LiTi2C (R-3m)

This crystal was modelled from MgTi2C (R-3m) by replacing Mg by Li.

How was it computed?
We optimised the atoms and lattice with plane-wave r2SCAN in VASP, keeping the symmetry. For comparison we relaxed it with PBEsol (VASP) and the machine-learned potential PET-OMat-S.

Computing times, on virtual CPUs of a shared AMD EPYC server
Method | k-points | One run
r2SCAN (VASP) | 13×13×13 | not given
PBEsol (VASP) | 13×13×13 | not given
MS0 (VASP) | 13×13×13 | not given
RPA@PBEsol (VASP) | n/a | not given
PET-OMat-S | n/a | under 1 s on 1 CPU
PBEsol+DMFT (w2dynamics) | 12×12×12 | 8.2 min on 8 CPUs
One run is the wall time to compute the 4-atom cell from scratch, at fixed geometry with those k-points, plus any analysis of its bands, orbitals and charges, which differs between methods. The RPA's time for a cell covers about twenty starts of its program, on the primitive cell and several k-meshes, which count as one run. DMFT's k-points and times are for primitive cells, which can have fewer atoms, and one run covers its bands and all the iterations of its loop.

r2SCAN tends to overstate a metal's moments. The formation energy's elemental references include diamond-cubic C. The Fermi velocity is from interpolated bands, which at times puts it 10 to 20% too low. The density of states is a broadened average over interpolated bands, and can be 20% or more from the value at the Fermi level itself. The spins were started parallel, and another order may lie lower.

Where are the atoms?
The crystal is trigonal (R-3m). Its primitive cell in JSON:
{"lattice_angstrom": [[3.06, 0.0, 0.0], [1.53, 0.0, -2.6501], [-1.53, 7.5611, 0.8834]], "species": ["C", "Li", "Ti", "Ti"], "fractional": [[0.5, 0.5, 0.5], [0.0, 0.0, 0.0], [0.2168, 0.2168, 0.6505], [0.7832, 0.7832, 0.3495]]}

What does the calculation predict?
Property | r2SCAN | PBEsol | PET-OMat-S
Formation energy (eV/atom) | −0.454 | −0.385 | −0.383
Spin moment per atom (μB) | 0.21 | 0.15 | n/a
Volume per atom (Å³) | 15.33 | 14.91 | 15.28
Bulk modulus (GPa) | n/a | n/a | 61
Density of states at E_F (states/eV per atom) | 0.44 | 0.86 | n/a
Mean Fermi velocity (10⁵ m/s) | 3.0 | 2.1 | n/a

It has no band gap in r2SCAN, and the states at the Fermi level are mainly Ti d. Dynamical mean-field theory (PBEsol+DMFT in w2dynamics; U = 3.7 eV and J = 0.57 eV on Ti d) describes the paramagnet at 600 K. Such results depend on U and J. The paramagnet is a Fermi liquid. It has a mass enhancement of 1.1 and no large unscreened d moment.

What is known of its stability?
At 0 K, PET-OMat-S finds no imaginary vibration in a supercell of 64 atoms. The RPA's numerical error is about 5 meV per atom in a crystal with a clear gap and 15 in one without, or at times three times that, so it doesn't resolve smaller differences. In RPA@PBEsol (VASP), at the r2SCAN geometry and so with some strain energy, this crystal's formation energy from the elements is −0.357 eV/atom.